Crystal record: YAu4Zn3 (R-3m)

The starting structure is a calculated one from the Alexandria database (agm005925370).

Structure relaxed by PBEsol in our DFT code. Relaxed separately: the machine-learned potential PET-MAD-S 1.6.

Computing times, on virtual CPUs of a shared AMD EPYC server
Method | k-points | One run
PBEsol (our DFT code) | 10×10×10 | 73 s on 1 CPU
r2SCAN (VASP) | 10×10×10 | not given
HSE06 (our DFT code) | 10×10×10 | 47 s on 16 CPUs
PET-MAD-S 1.6 | n/a | under 1 s on 1 CPU
One run is the wall time to compute the 8-atom cell from scratch, at fixed geometry with those k-points, plus any analysis of its bands, orbitals and charges, which differs between methods.

The density of states is a broadened average over interpolated bands, and can be 20% or more from the value at the Fermi level itself.

{"space_group": "R-3m (No. 166, hexagonal axes)", "abc_angstrom": [4.398, 4.398, 25.093], "angles": [90, 90, 120], "sites": [["Zn", "3b", 0, 0, 0.5], ["Zn", "6c", 0, 0, 0.2448], ["Y", "3a", 0, 0, 0], ["Au", "6c", 0, 0, 0.1309], ["Au", "6c", 0, 0, 0.3957]]}

Property | Method and value
Formation energy (eV/atom) | PBEsol gives −0.434, PET-MAD-S 1.6 gives −0.472
Volume per atom (Å³) | PBEsol gives 17.51, PET-MAD-S 1.6 gives 17.94
Bulk modulus (GPa) | PBEsol gives 114, PET-MAD-S 1.6 gives 98
Density of states at E_F (states/eV per atom) | PBEsol gives 0.39
Shear modulus (GPa) | PBEsol gives 30, PET-MAD-S 1.6 gives 23
Debye temperature from elasticity (K) | PBEsol gives 200, PET-MAD-S 1.6 gives 175
Highest phonon at Γ (cm⁻¹) | PBEsol gives 184, PET-MAD-S 1.6 gives 172

It has no band gap in PBEsol. It has none in HSE06 either.

At 0 K, PBEsol finds no imaginary vibration at the zone centre.